Crystal record: Mo2Co2NiSi4 (P3m1)

The starting structure is that of CoSi2 (Fm-3m), with 1/3 of the Si replaced by Mo and 1/3 of the Co replaced by Ni in one ordered arrangement.

Method
We optimised the atoms and lattice with plane-wave PBEsol in VASP, keeping the symmetry. For comparison we relaxed it with the machine-learned potential PET-OMat-S.

Computing times, on virtual CPUs of a shared server
Method | k-points | One run
PBEsol (VASP) | 9×9×3 | 2.1 min on 1 CPU
PET-OMat-S | n/a | under 1 s on 1 CPU
One run is the wall time to compute the 9-atom cell from scratch, at fixed geometry with those k-points, plus any analysis of its bands, orbitals and charges, which differs between methods.

The density of states is a broadened average over interpolated bands, and can be 20% or more from the value at the Fermi level itself. The properties listed below are for a state with no moment on Co or Ni.

Structure
Trigonal, P3m1 (No. 156), with a = 3.746 Å, c = 9.959 Å
Si 1a (0, 0, 0.767), 1c (2/3, 1/3, 0.916), 1b (1/3, 2/3, 0.078), 1a (0, 0, 0.235)
Co 1a (0, 0, 0.000), 1c (2/3, 1/3, 0.687)
Ni 1b (1/3, 2/3, 0.307)
Mo 1c (2/3, 1/3, 0.420), 1b (1/3, 2/3, 0.589)

Stability
At 0 K, PBEsol finds no imaginary vibration at the zone centre.

Properties
Property | Method and value
Formation energy (eV/atom) | PBEsol gives −0.254, PET-OMat-S gives −0.164
Volume per atom (Å³) | PBEsol gives 13.45, PET-OMat-S gives 13.87
Bulk modulus (GPa) | PBEsol gives 203, PET-OMat-S gives 176
Density of states at E_F (states/eV per atom) | PBEsol gives 0.49
Shear modulus (GPa) | PBEsol gives 57, PET-OMat-S gives 42
Highest phonon at Γ (cm⁻¹) | PBEsol gives 372, PET-OMat-S gives 349

It has no band gap in PBEsol, and the states at the Fermi level are mainly Mo d and Co d.